Relaxed structures: HAuO2

In HAuO2 at 10 GPa, every Au atom was replaced by Ga or In. Each began in the structure of HAuO2, and the atoms and the lattice relaxed at 10 GPa within its symmetry.

HGaO2 (Pmn21), at 10 GPa, relaxed in r2SCAN (VASP):
{"group": "Pmn2_1", "cell": {"a": 2.923, "b": 4.259, "c": 4.812}, "sites": [["Ga", "2a", 0, 0.7313, 0.9936], ["H", "2a", 0, 0.7925, 0.4789], ["O", "2a", 0, 0.5121, 0.6424], ["O", "2a", 0, 0.9899, 0.3505]]}

HInO2 (Pmn21), at 10 GPa, relaxed in PBE (Quantum ESPRESSO) (doubtful):
{"group": "Pmn2_1", "cell": {"a": 3.258, "b": 4.5, "c": 5.245}, "sites": [["H", "2a", 0, 0.7795, 0.4821], ["In", "2a", 0, 0.7369, 0.9947], ["O", "2a", 0, 0.5289, 0.6288], ["O", "2a", 0, 0.9758, 0.3599]]}

HInO2 (Pmn21), at 10 GPa, relaxed in r2SCAN (VASP):
{"group": "Pmn2_1", "cell": {"a": 3.232, "b": 4.491, "c": 5.198}, "sites": [["H", "2a", 0, 0.787, 0.4795], ["In", "2a", 0, 0.7346, 0.9954], ["O", "2a", 0, 0.5275, 0.6309], ["O", "2a", 0, 0.977, 0.3596]]}
